Relaxed structures: NiCuAl2

Films of NiCuAl2 with (110) faces were cut to different thicknesses. Each has the bulk's composition, and bare surfaces. The in-plane lattice was held at the bulk's, and all atoms relaxed.

The (110) surface of NiCuAl2 (P4/mmm), 4.1 Å film, relaxed in PBE (GPAW):
8
Lattice="5.8993 0 0 0 4.1527 0 0 0 15.0748" pbc="T T F"
Cu 0 0 6.431
Al 1.533 2.076 6.469
Al 4.366 2.076 6.469
Ni 2.95 0 6.6
Ni 2.95 2.076 8.475
Al 1.533 0 8.606
Al 4.366 0 8.606
Cu 0 2.076 8.644

The (110) surface of NiCuAl2 (P4/mmm), 6.2 Å film, relaxed in PBE (GPAW):
12
Lattice="5.8993 0 0 0 4.1527 0 0 0 17.1495" pbc="T T F"
Al 1.555 2.076 6.432
Al 4.344 2.076 6.432
Cu 0 0 6.462
Ni 2.95 0 6.629
Al 1.518 0 8.575
Al 4.381 0 8.575
Cu 0 2.076 8.575
Ni 2.95 2.076 8.575
Ni 2.95 0 10.521
Cu 0 0 10.687
Al 1.555 2.076 10.718
Al 4.344 2.076 10.718

The (110) surface of NiCuAl2 (P4/mmm), 8.3 Å film, relaxed in PBE (GPAW):
16
Lattice="5.8993 0 0 0 4.1527 0 0 0 19.2243" pbc="T T F"
Al 1.541 2.076 6.416
Al 4.358 2.076 6.416
Cu 0 0 6.456
Ni 2.95 0 6.6
Al 1.534 0 8.551
Al 4.366 0 8.551
Cu 0 2.076 8.591
Ni 2.95 2.076 8.595
Cu 0 0 10.634
Ni 2.95 0 10.63
Al 1.534 2.076 10.673
Al 4.366 2.076 10.673
Ni 2.95 2.076 12.625
Al 1.541 0 12.808
Al 4.358 0 12.808
Cu 0 2.076 12.768
